Relaxed structures from a DFT study of Sb on Mg's site in MgO (Fm-3m)

They can include metastable forms and reference structures, such as a clean host or a free molecule. Learned potentials proposed many of the starting structures, and made any amorphous part.

A periodic cell (Mg38O39Sb, charge +3), relaxed in r2SCAN:
78
Lattice="-6.306 4.204 6.306 -6.306 -6.306 4.204 6.306 4.204 6.306" pbc="T T T"
O -0.001 0 1.986
O -2.087 -2.088 2.082
Mg -2.175 -0.001 2.169
Mg -4.13 -4.137 4.198
O -4.216 -2.104 4.198
Mg -2.1 -2.098 4.199
Mg -4.205 -0.002 4.205
O -2.089 0 4.201
O -4.216 2.115 4.216
Mg -2.097 2.101 4.204
O 0.001 2.082 4.199
Mg 2.099 2.101 4.204
Mg 0.001 0.005 4.269
O -4.217 -4.221 6.285
O -6.305 -2.121 6.284
Mg -4.205 -2.104 6.296
O -2.089 -2.106 6.3
Mg -6.305 -0.071 6.308
O -4.215 -0.002 6.304
Mg -2.1 -0.007 6.302
O 0.001 -0.019 6.318
Mg -4.131 2.031 6.304
O -2.101 2.111 6.306
Mg 0.001 2.107 6.299
O 2.103 2.111 6.306
O -6.306 2.21 6.302
Sb -6.297 4.198 6.304
Mg -6.305 -4.142 6.372
Mg -2.175 -2.106 8.332
Mg 0.002 0.069 8.338
O -8.406 -2.108 8.414
Mg -6.305 -2.101 8.41
O -4.204 -2.108 8.415
Mg -8.403 -0.006 8.404
O -6.305 -0.001 8.386
Mg -4.207 -0.006 8.404
O -2.087 -0.018 8.42
O -4.216 2.117 8.389
Mg -2.097 2.105 8.403
O 0.001 2.1 8.422
Mg 2.099 2.104 8.403
O -2.101 4.207 8.393
Mg 0.001 4.2 8.398
O 2.103 4.207 8.393
Mg -6.305 2.03 8.467
Mg -4.131 4.204 8.472
Mg 0.002 6.239 10.435
O -10.618 -2.104 10.505
Mg -8.335 -2.103 10.506
O -6.304 -2.104 10.506
Mg -4.273 -2.103 10.506
O -1.987 -2.104 10.504
O -0.001 -0.117 10.504
O -8.406 -0.012 10.501
Mg -6.305 -0.008 10.508
O -4.204 -0.012 10.501
Mg -2.175 0.07 10.504
O -6.305 2.118 10.488
Mg -4.204 2.106 10.506
O -2.089 2.102 10.504
Mg 0.001 2.168 10.499
O -4.215 4.205 10.505
Mg -2.099 4.203 10.511
O 0.001 4.218 10.523
O -2.087 6.321 10.522
Mg -6.305 2.094 12.539
Mg -8.404 -0.002 12.603
O -6.305 0.016 12.608
Mg -4.207 -0.003 12.603
O -2.087 -0.019 12.591
O -4.215 2.098 12.607
Mg -2.099 2.099 12.602
Mg -4.205 4.197 12.607
O -2.089 4.201 12.61
Mg -2.174 6.233 12.609
Mg -4.13 2.098 14.64
O -4.217 4.186 14.725
O -6.306 2.099 14.822

A periodic cell (Mg38O39Sb, charge +1), relaxed in r2SCAN:
78
Lattice="-6.306 4.204 6.306 -6.306 -6.306 4.204 6.306 4.204 6.306" pbc="T T T"
O -2.094 -2.096 2.088
Mg -2.155 -0.001 2.15
O 0 0.001 2.218
Mg -4.148 -4.155 4.197
O -4.197 -2.093 4.193
Mg -2.099 -2.093 4.2
Mg -4.204 -0.003 4.21
O -2.107 0.005 4.212
Mg 0.002 0.006 4.249
O -4.209 2.109 4.208
Mg -2.095 2.102 4.206
O 0.001 2.108 4.21
Mg 2.097 2.103 4.205
O -4.21 -4.215 6.292
O -6.305 -2.097 6.301
Mg -4.205 -2.102 6.292
O -2.108 -2.111 6.289
Mg -6.306 -0.048 6.311
O -4.196 -0.014 6.309
Mg -2.099 -0.013 6.301
O 0.001 -0.003 6.296
O -6.304 1.984 6.307
Mg -4.149 2.049 6.303
O -2.086 2.089 6.306
Mg 0.001 2.102 6.298
O 2.089 2.089 6.306
Mg -2.047 4.201 6.302
Mg -6.306 -4.152 6.35
O -8.392 -2.109 8.393
Mg -6.305 -2.101 8.404
O -4.217 -2.107 8.393
Mg -2.156 -2.106 8.352
Mg -8.402 -0.008 8.405
O -6.306 -0.012 8.414
Mg -4.21 -0.007 8.405
O -2.096 -0.011 8.413
Mg 0 0.047 8.352
O -4.208 2.11 8.394
Mg -2.095 2.106 8.401
O 0.002 2.11 8.394
Mg 2.098 2.106 8.402
O -2.087 4.207 8.414
Mg 0.001 4.198 8.401
O 2.09 4.205 8.414
Mg -6.304 2.052 8.457
Mg -4.148 4.204 8.455
O -10.386 -2.104 10.505
O -6.305 -2.104 10.505
Mg -4.257 -2.104 10.506
O -2.223 -2.106 10.503
O -8.392 0.009 10.501
Mg -6.304 -0.004 10.51
O -4.216 0.008 10.499
Mg -2.154 0.052 10.504
O -0.002 0.119 10.502
O -6.306 2.1 10.512
Mg -4.206 2.112 10.507
O -2.109 2.114 10.498
Mg 0 2.148 10.495
O -4.195 4.211 10.518
Mg -2.098 4.203 10.516
O 0.002 4.196 10.505
O -2.094 6.314 10.514
Mg 0.001 6.252 10.456
Mg -8.401 -0.004 12.601
O -6.305 -0.012 12.597
Mg -4.208 -0.004 12.601
O -2.094 -0.013 12.599
Mg -6.304 2.09 12.559
O -4.196 2.092 12.596
Mg -2.1 2.101 12.598
Mg -4.205 4.191 12.607
O -2.108 4.191 12.615
Mg -2.155 6.253 12.609
Sb 0.001 8.406 12.608
O -6.306 2.097 14.591
Mg -4.148 2.098 14.659
O -4.211 4.193 14.719

A periodic cell (Mg38O39Sb, charge -1), relaxed in r2SCAN:
78
Lattice="-6.306 4.204 6.306 -6.306 -6.306 4.204 6.306 4.204 6.306" pbc="T T T"
O -2.134 -2.133 2.113
Mg -2.175 -0.008 2.128
O -0.169 -0.17 2.356
O -4.203 -2.098 4.21
Mg -2.097 -2.09 4.204
Mg -4.218 -0.001 4.216
O -2.145 0.003 4.239
O -4.2 2.075 4.175
Mg -2.101 2.1 4.206
O 0.012 2.117 4.215
Mg 2.135 2.136 4.249
Mg -4.139 -4.153 4.252
Mg -0.014 0.005 4.269
Sb -6.07 -6.057 4.433
O -3.935 4.016 6.139
O -6.289 -2.103 6.296
Mg -4.163 -2.087 6.329
O -2.083 -2.091 6.296
Mg -6.304 -0.074 6.32
O -4.183 -0.039 6.312
Mg -2.103 -0.016 6.308
O 0.014 0.025 6.277
Mg -4.178 2.029 6.299
O -2.055 2.06 6.306
Mg 0.007 2.102 6.303
O 2.093 2.092 6.316
Mg -2.024 4.185 6.292
Mg 2.03 4.211 6.318
Mg -6.258 -4.151 6.359
O -4.098 -4.12 6.408
O -6.248 1.839 6.369
Mg -0.017 0.028 8.333
O -8.362 -2.106 8.361
Mg -6.299 -2.103 8.402
O -4.22 -2.088 8.419
Mg -8.412 -0.012 8.406
O -6.309 -0.039 8.446
Mg -4.213 -0.005 8.41
O -2.145 0.007 8.374
Mg -6.317 2.036 8.427
O -4.199 2.126 8.412
Mg -2.098 2.112 8.405
Mg 2.092 2.098 8.406
O 0.002 2.151 8.36
O -2.081 4.23 8.422
Mg 0 4.221 8.426
O 2.063 4.202 8.442
Mg -2.053 -2.076 8.467
Mg -4.138 4.259 8.46
O -0.215 0.266 10.309
O -6.308 -2.099 10.509
O -8.389 0.001 10.52
Mg -6.306 0.002 10.52
O -4.245 0.04 10.511
Mg -2.187 0.032 10.492
O -6.304 2.072 10.535
Mg -4.209 2.131 10.501
O -2.146 2.161 10.502
Mg -0.019 2.171 10.476
O -4.197 4.237 10.525
Mg -2.092 4.232 10.538
O -0.005 4.196 10.508
O -2.354 -2.04 10.571
O -2.055 6.339 10.563
Mg 0.027 6.354 10.579
Mg -8.36 0.034 12.646
O -6.298 -0.015 12.608
Mg -4.213 -0.003 12.609
O -2.087 0.005 12.614
Mg -6.29 2.094 12.552
O -4.168 2.102 12.576
Mg -2.094 2.097 12.588
Mg -4.184 4.211 12.618
O -2.111 4.19 12.623
Mg -2.043 6.358 12.646
O -6.245 2.162 14.475
Mg -4.172 2.087 14.646
O -4.201 4.203 14.735

A periodic cell (Mg38O39Sb, atomic moments summing to 0.7 μB), relaxed in r2SCAN:
78
Lattice="-6.306 4.204 6.306 -6.306 -6.306 4.204 6.306 4.204 6.306" pbc="T T T"
O -2.103 -2.1 2.107
Mg -2.156 0.007 2.162
O -0.058 -0.083 2.3
Sb -6.286 -6.285 4.225
Mg -4.194 -4.183 4.201
O -4.197 -2.091 4.206
Mg -2.105 -2.098 4.212
Mg -4.205 0.003 4.223
O -2.119 0.004 4.234
O -4.199 2.104 4.207
Mg -2.088 2.105 4.212
O 0.01 2.115 4.206
Mg 2.106 2.111 4.217
Mg -0.003 0.009 4.267
O -3.997 4.114 6.248
Mg -6.307 -4.182 6.311
O -4.207 -4.213 6.3
O -6.294 -2.104 6.308
Mg -4.191 -2.109 6.305
O -2.098 -2.11 6.307
Mg -6.29 -0.074 6.334
O -4.171 -0.039 6.317
Mg -2.092 -0.011 6.315
O 0.013 0.024 6.293
Mg -4.141 2.036 6.316
O -2.063 2.08 6.31
Mg 0.013 2.112 6.301
O 2.11 2.107 6.313
Mg -2.031 4.198 6.303
O -6.216 1.867 6.396
O -8.372 -2.102 8.388
Mg -6.294 -2.105 8.408
O -4.204 -2.107 8.407
Mg -2.113 -2.087 8.402
Mg -8.399 -0.002 8.416
O -6.301 -0.034 8.449
Mg -4.204 -0.006 8.416
O -2.108 0.006 8.405
Mg 0.001 0.073 8.357
O -4.191 2.109 8.419
Mg -2.093 2.119 8.409
O 0.005 2.149 8.376
Mg 2.103 2.115 8.412
Mg -4.175 4.202 8.432
O -2.089 4.221 8.422
Mg 0.001 4.221 8.418
O 2.08 4.215 8.439
Mg -6.299 2.041 8.465
O -0.094 0.25 10.418
O -6.3 -2.096 10.515
Mg -4.262 -2.085 10.525
O -8.402 0.006 10.516
Mg -6.306 0.002 10.527
O -4.231 0.034 10.516
Mg -2.159 0.077 10.508
O -6.308 2.089 10.536
Mg -4.206 2.126 10.512
O -2.127 2.154 10.509
Mg -0.007 2.191 10.491
O -4.195 4.226 10.521
Mg -2.101 4.225 10.526
O 0 4.217 10.516
O -2.082 6.331 10.533
Mg 0.016 6.302 10.526
O -2.292 -2.008 10.574
Mg -8.396 0.005 12.615
O -6.303 0 12.623
Mg -4.206 0.007 12.615
O -2.093 0.009 12.619
Mg -6.29 2.105 12.565
O -4.176 2.109 12.593
Mg -2.091 2.111 12.604
Mg -4.19 4.212 12.616
O -2.101 4.205 12.624
Mg -2.091 6.303 12.631
O -6.241 2.191 14.534
Mg -4.138 2.104 14.664
O -4.195 4.211 14.723

A periodic cell (Mg38O39Sb, charge +2, atomic moments summing to 0.9 μB), relaxed in r2SCAN:
78
Lattice="-6.306 4.204 6.306 -6.306 -6.306 4.204 6.306 4.204 6.306" pbc="T T T"
O -2.091 -2.092 2.086
O 0.001 -0.002 2.117
Mg -2.166 0 2.159
Mg -4.138 -4.143 4.199
O -4.206 -2.097 4.196
Mg -2.099 -2.097 4.202
Mg -4.205 -0.003 4.207
O -2.098 0.001 4.206
Mg 0.001 0.005 4.249
O -4.213 2.112 4.211
Mg -2.097 2.1 4.205
O 0.001 2.095 4.205
Mg 2.098 2.101 4.205
O -4.213 -4.218 6.29
O -6.305 -2.11 6.294
Mg -4.205 -2.103 6.294
O -2.098 -2.107 6.295
Mg -6.305 -0.053 6.308
O -4.206 -0.009 6.305
Mg -2.099 -0.009 6.3
O 0.001 -0.01 6.307
Mg -4.138 2.037 6.302
O -6.305 2.08 6.302
O -2.094 2.102 6.306
Mg 0.001 2.105 6.298
O 2.096 2.102 6.306
Mg -6.305 -4.147 6.364
Mg -2.164 -2.105 8.342
Mg 0.001 0.06 8.344
O -8.4 -2.108 8.405
Mg -6.304 -2.1 8.409
O -4.209 -2.109 8.405
Mg -8.403 -0.008 8.404
O -6.305 -0.007 8.398
Mg -4.208 -0.008 8.404
O -2.092 -0.013 8.415
O -4.213 2.112 8.391
Mg -2.096 2.106 8.403
O 0.001 2.104 8.409
Mg 2.099 2.106 8.403
O -2.094 4.207 8.402
Mg 0.001 4.197 8.399
O 2.096 4.207 8.402
Mg -6.305 2.038 8.464
Mg -4.138 4.203 8.467
Mg 0.001 6.246 10.443
O -10.49 -2.104 10.506
Mg -8.354 -2.104 10.506
O -6.305 -2.104 10.506
Mg -4.255 -2.104 10.505
O -2.123 -2.104 10.506
Sb -0.002 -2.103 10.505
O -8.399 -0.004 10.501
Mg -6.304 -0.007 10.509
O -4.209 -0.004 10.501
O 0.002 0.019 10.505
Mg -2.165 0.059 10.504
O -6.305 2.108 10.501
Mg -4.205 2.107 10.506
O -2.098 2.106 10.502
Mg 0.001 2.151 10.499
O -4.206 4.205 10.513
Mg -2.099 4.2 10.512
O 0.001 4.209 10.513
O -2.091 6.316 10.517
Mg -8.402 -0.002 12.602
O -6.305 0.003 12.602
Mg -4.208 -0.002 12.602
O -2.091 -0.013 12.596
Mg -6.305 2.093 12.558
O -4.206 2.097 12.6
Mg -2.099 2.103 12.601
Mg -4.205 4.195 12.607
O -2.098 4.196 12.611
Mg -2.166 6.243 12.609
Mg -4.138 2.099 14.646
O -6.304 2.1 14.69
O -4.213 4.191 14.722

A periodic cell (Mg38O39Sb, charge -1), relaxed in r2SCAN:
78
Lattice="-6.306 4.204 6.306 -6.306 -6.306 4.204 6.306 4.204 6.306" pbc="T T T"
O -2.12 -2.121 2.108
Mg -2.121 -0.011 2.134
O -0.024 -0.206 2.33
Mg -4.257 -4.175 4.18
O -4.178 -2.061 4.192
Mg -2.108 -2.108 4.199
Mg -4.199 0.011 4.216
O -2.116 0.005 4.218
O -4.207 2.105 4.205
Mg -2.094 2.098 4.201
O 0.003 2.1 4.182
Mg 2.1 2.101 4.202
Mg -0.003 -0.004 4.253
Mg -6.307 -4.231 6.196
O -4.207 -4.216 6.292
O -6.302 -2.136 6.305
Mg -4.191 -2.125 6.288
O -2.106 -2.118 6.289
Mg -6.301 -0.167 6.345
O -4.162 -0.067 6.307
Mg -2.1 -0.009 6.303
O 0.005 0.047 6.261
Mg -4.214 2.034 6.322
O -2.088 2.083 6.295
Mg 0.006 2.116 6.279
O 2.111 2.099 6.296
O -4.018 4.147 6.278
Mg -2.056 4.196 6.298
O -6.258 1.667 6.494
Mg -0.002 0.112 8.344
O 0.003 2.2 8.319
O -8.396 -2.122 8.384
Mg -6.303 -2.141 8.4
O -4.205 -2.122 8.393
Mg -2.101 -2.09 8.385
Mg -8.407 -0.022 8.412
Mg -4.205 -0.022 8.411
O -2.124 0.015 8.385
O -4.181 2.085 8.421
Mg -2.099 2.121 8.396
Mg 2.103 2.119 8.395
Mg -4.201 4.19 8.422
O -2.098 4.221 8.415
Mg -0.001 4.239 8.408
O 2.092 4.219 8.423
O -6.307 -0.103 8.487
Mg -6.302 1.984 8.463
O -0.052 0.432 10.312
Sb -12.608 -2.099 10.509
O -6.305 -2.104 10.506
Mg -4.247 -2.098 10.509
O -2.283 -2.05 10.529
O -8.414 -0.001 10.511
Mg -6.309 -0.018 10.527
O -4.215 0.015 10.512
Mg -2.092 0.066 10.484
O -6.309 2.051 10.547
Mg -4.205 2.108 10.504
O -2.143 2.166 10.5
Mg -0.004 2.266 10.461
O -4.199 4.217 10.517
Mg -2.112 4.224 10.519
O -0.002 4.234 10.502
O -2.096 6.316 10.516
Mg 0.003 6.33 10.612
Mg -8.403 -0.002 12.605
O -6.306 -0.003 12.625
Mg -4.209 -0.001 12.606
O -2.097 -0.006 12.602
Mg -6.301 2.102 12.555
O -4.188 2.092 12.589
Mg -2.105 2.087 12.591
Mg -4.196 4.205 12.608
O -2.127 4.158 12.615
Mg -2.046 6.272 12.627
O -6.282 2.302 14.478
Mg -4.183 2.109 14.673
O -4.185 4.218 14.699

A periodic cell (Mg79O80Sb, charge +3), relaxed in r2SCAN:
160
Lattice="-4.204 8.408 8.408 -8.408 8.408 -4.204 -4.204 -8.408 8.408" pbc="T T T"
O -8.409 8.408 -2.215
O -4.204 4.204 -2.102
O -6.327 6.325 -2.123
Mg -8.408 6.229 -2.027
Sb 0.001 -0.001 0
O -4.201 2.086 -0.002
Mg -2.178 2.179 -0.001
Mg -8.409 4.19 0.015
O -6.313 4.206 -0.004
Mg -4.219 4.218 -0.002
Mg -10.516 6.3 0.015
O -8.41 6.322 -0.003
Mg -6.302 6.299 0.014
O -10.489 8.408 -0.006
Mg -10.516 10.515 0.016
Mg -8.41 8.408 0.089
Mg -6.306 0 2.102
O -4.197 0 2.08
O -10.531 2.083 2.123
Mg -8.393 2.108 2.098
O -6.306 2.101 2.102
Mg -4.218 2.108 2.106
O -2.081 2.083 2.081
Mg -10.503 4.221 2.098
O -8.412 4.201 2.109
Mg -6.306 4.204 2.102
O -4.2 4.201 2.095
O -10.507 6.307 2.105
Mg -8.408 6.302 2.114
O -6.306 6.307 2.102
Mg -10.517 8.408 2.116
O -8.405 8.408 2.12
Mg -6.306 8.408 2.102
O -10.507 10.509 2.105
Mg -8.408 10.514 2.115
Mg -10.503 12.595 2.098
Mg -2.177 0 2.175
O -2.102 -4.204 4.204
Mg -6.293 -2.107 4.204
O -4.195 -2.1 4.197
O -10.622 0 4.205
Mg -8.319 0 4.206
O -6.288 0 4.201
Mg -4.212 0 4.217
O -8.411 2.085 4.206
Mg -6.293 2.106 4.204
O -4.195 2.099 4.197
Mg -10.435 2.179 4.204
O -10.527 4.202 4.206
Mg -8.393 4.218 4.205
O -6.299 4.207 4.208
Mg -4.202 4.19 4.189
O -2.102 4.204 4.204
Mg -10.507 6.32 4.206
O -8.402 6.308 4.213
Mg -6.31 6.299 4.189
O -4.202 6.322 4.207
O -10.506 8.408 4.209
Mg -8.421 8.408 4.196
O -6.284 8.408 4.21
Mg -10.507 10.496 4.206
O -8.401 10.507 4.213
O -10.526 12.614 4.206
Mg -4.203 6.229 6.231
Mg -6.38 8.408 6.231
Mg -6.31 -4.188 6.299
O -4.202 -4.207 6.323
Mg -8.392 -2.108 6.312
O -6.303 -2.101 6.303
Mg -4.201 -2.088 6.303
O -8.414 0 6.285
Mg -6.292 0 6.312
O -4.198 0 6.302
O -10.531 2.083 6.285
Mg -8.392 2.108 6.312
O -6.303 2.101 6.303
Mg -4.201 2.088 6.303
O -12.614 4.201 6.289
Mg -10.506 4.22 6.313
O -8.408 4.204 6.306
Mg -6.31 4.187 6.299
O -4.202 4.206 6.323
Mg -12.614 6.32 6.309
O -10.513 6.307 6.309
Mg -8.424 6.3 6.299
O -6.285 6.325 6.327
O -12.617 8.408 6.31
Mg -10.524 8.408 6.299
O -8.402 8.408 6.326
Mg -12.614 10.496 6.309
O -10.513 10.509 6.309
Mg -8.424 10.516 6.299
O -12.614 12.614 6.289
Mg -10.506 12.595 6.313
Mg -10.436 0 6.381
Mg -12.613 2.179 6.381
O -4.204 -6.418 8.408
O -6.289 -4.207 8.406
Mg -4.204 -4.112 8.408
O -8.414 -2.1 8.399
Mg -6.309 -2.088 8.405
O -4.204 -2.086 8.408
O -10.532 0 8.401
Mg -8.394 0 8.415
O -6.31 0 8.402
Mg -4.204 0 8.408
O -12.614 2.085 8.405
Mg -10.506 2.109 8.422
O -8.414 2.099 8.399
Mg -6.309 2.088 8.405
O -4.204 2.085 8.408
Mg -4.204 4.111 8.408
Mg -12.613 4.218 8.423
O -10.517 4.201 8.404
Mg -8.423 4.19 8.406
O -6.289 4.206 8.406
Mg -6.381 6.229 8.407
O -12.621 6.308 8.414
Mg -10.523 6.302 8.408
O -8.405 6.322 8.406
O -4.204 6.417 8.408
Mg -12.604 8.408 8.394
O -10.528 8.408 8.411
Mg -8.497 8.408 8.406
O -6.194 8.408 8.407
O -12.621 10.507 8.414
Mg -10.523 10.514 8.408
Mg -14.639 8.408 10.436
Mg -6.313 -4.188 10.514
Mg -8.408 -2.106 10.497
O -6.309 -2.101 10.507
O -8.411 0 10.492
Mg -6.299 0 10.496
O -10.51 2.101 10.51
Mg -8.408 2.106 10.497
O -6.309 2.101 10.507
O -12.616 4.206 10.517
Mg -10.51 4.204 10.51
O -8.404 4.207 10.503
Mg -6.313 4.187 10.514
O -14.735 6.325 10.531
Mg -12.597 6.299 10.506
O -10.51 6.307 10.51
Mg -8.422 6.299 10.514
O -6.285 6.325 10.489
O -12.619 8.408 10.532
Mg -8.405 0 12.523
Mg -6.299 -2.108 12.596
O -6.327 0 12.618
Mg -10.514 2.108 12.597
O -8.406 2.085 12.615
Mg -6.299 2.107 12.596
Mg -12.597 4.19 12.613
O -10.503 4.201 12.616
Mg -8.406 4.218 12.597
Mg -14.639 6.229 12.612
O -12.615 6.322 12.614
Mg -8.407 2.179 14.639
O -10.489 2.083 14.735
O -8.407 0 14.826

A periodic cell (Mg79O80Sb, charge +1), relaxed in r2SCAN:
160
Lattice="-4.204 8.408 8.408 -8.408 8.408 -4.204 -4.204 -8.408 8.408" pbc="T T T"
O -4.204 4.204 -2.102
O -6.314 6.313 -2.109
Mg -8.409 6.248 -2.044
O -8.409 8.408 -1.978
Sb 0 0 0.001
O -4.219 2.111 -0.002
Mg -2.159 2.161 -0.001
Mg -8.409 4.193 0.013
O -6.31 4.207 -0.001
Mg -4.217 4.216 -0.001
Mg -10.514 6.303 0.012
O -8.41 6.297 0.015
Mg -6.305 6.303 0.013
Mg -10.514 10.513 0.012
Mg -8.412 8.408 0.058
Mg -6.306 0 2.102
O -4.217 0 2.108
O -10.517 2.095 2.111
Mg -8.395 2.105 2.101
O -6.306 2.104 2.102
Mg -4.216 2.106 2.103
O -2.095 2.095 2.094
Mg -10.506 4.217 2.101
O -8.409 4.201 2.107
Mg -6.306 4.204 2.102
O -4.203 4.201 2.098
O -10.51 6.309 2.105
Mg -8.408 6.301 2.11
O -6.306 6.305 2.102
Mg -10.518 8.408 2.11
O -8.411 8.408 2.108
Mg -6.306 8.408 2.102
O -10.51 10.508 2.105
Mg -8.409 10.515 2.11
Mg -10.506 12.6 2.101
Mg -2.159 0 2.16
O -2.102 -4.204 4.204
Mg -6.299 -2.107 4.205
O -4.201 -2.099 4.199
O -10.386 0 4.204
Mg -8.35 0 4.208
O -6.3 0 4.207
Mg -4.216 0 4.215
O -2.113 0 4.218
O -8.393 2.111 4.206
Mg -6.299 2.108 4.205
O -4.201 2.1 4.199
Mg -10.453 2.16 4.205
O -10.501 4.219 4.206
Mg -8.395 4.215 4.205
O -6.301 4.208 4.205
Mg -4.203 4.193 4.191
O -2.102 4.204 4.204
Mg -10.506 6.314 4.205
O -8.403 6.309 4.207
Mg -6.307 6.303 4.192
O -4.202 6.297 4.189
O -10.512 8.408 4.203
Mg -8.418 8.408 4.193
O -6.312 8.408 4.191
Mg -10.506 10.502 4.205
O -8.403 10.508 4.207
O -10.5 12.597 4.206
Mg -4.203 6.248 6.249
Mg -6.363 8.408 6.249
Mg -6.308 -4.191 6.302
O -4.202 -4.188 6.297
Mg -8.396 -2.105 6.31
O -6.303 -2.099 6.306
Mg -4.204 -2.094 6.302
O -8.394 0 6.317
Mg -6.299 0 6.314
O -4.206 0 6.308
O -10.519 2.095 6.299
Mg -8.396 2.105 6.31
O -6.303 2.1 6.306
Mg -4.204 2.094 6.303
O -12.614 4.219 6.316
Mg -10.508 4.216 6.31
O -8.408 4.204 6.306
Mg -6.307 4.192 6.303
O -4.202 4.189 6.297
Mg -12.612 6.314 6.31
O -10.513 6.309 6.306
Mg -8.42 6.303 6.303
O -6.297 6.313 6.314
O -12.61 8.408 6.305
Mg -10.517 8.408 6.299
O -8.421 8.408 6.295
Mg -12.612 10.502 6.31
O -10.513 10.508 6.306
Mg -8.42 10.513 6.302
O -12.613 12.597 6.316
Mg -10.508 12.6 6.31
Mg -10.453 0 6.364
Mg -12.613 2.16 6.364
O -4.205 -6.181 8.408
O -6.316 -4.188 8.407
Mg -4.204 -4.144 8.408
O -8.413 -2.099 8.406
Mg -6.31 -2.094 8.408
O -4.204 -2.092 8.408
O -10.504 0 8.422
Mg -8.397 0 8.42
O -6.304 0 8.41
Mg -4.204 0 8.408
O -12.614 2.111 8.423
Mg -10.509 2.106 8.421
O -8.413 2.1 8.406
Mg -6.31 2.094 8.408
O -4.204 2.092 8.408
Mg -4.204 4.145 8.408
Mg -12.613 4.215 8.421
O -10.514 4.201 8.407
Mg -8.421 4.193 8.407
O -6.315 4.189 8.407
Mg -6.363 6.248 8.408
O -4.204 6.182 8.408
O -12.614 6.309 8.413
Mg -10.517 6.301 8.408
O -8.423 6.297 8.406
O -14.703 8.408 8.394
Mg -12.6 8.408 8.398
O -10.516 8.408 8.406
Mg -8.465 8.408 8.405
O -6.429 8.408 8.408
O -12.614 10.508 8.413
Mg -10.517 10.516 8.408
Mg -6.31 -4.191 10.512
Mg -8.407 -2.107 10.503
O -6.306 -2.099 10.507
O -8.405 0 10.504
Mg -6.298 0 10.503
O -10.51 2.103 10.51
Mg -8.407 2.107 10.503
O -6.306 2.1 10.507
O -12.613 4.207 10.515
Mg -10.51 4.204 10.51
O -8.407 4.208 10.506
Mg -6.31 4.192 10.512
O -14.721 6.313 10.519
Mg -12.599 6.303 10.509
O -10.51 6.305 10.51
Mg -8.42 6.303 10.511
O -6.299 6.313 10.502
Mg -14.656 8.408 10.453
O -12.598 8.408 10.504
Mg -6.302 -2.105 12.601
Mg -8.404 0 12.555
Mg -10.511 2.106 12.6
O -8.406 2.111 12.597
Mg -6.302 2.105 12.601
Mg -12.599 4.193 12.613
O -10.505 4.201 12.613
Mg -8.407 4.216 12.599
Mg -14.656 6.248 12.613
O -12.597 6.297 12.614
O -8.407 0 14.591
O -10.501 2.095 14.722
Mg -8.407 2.161 14.657
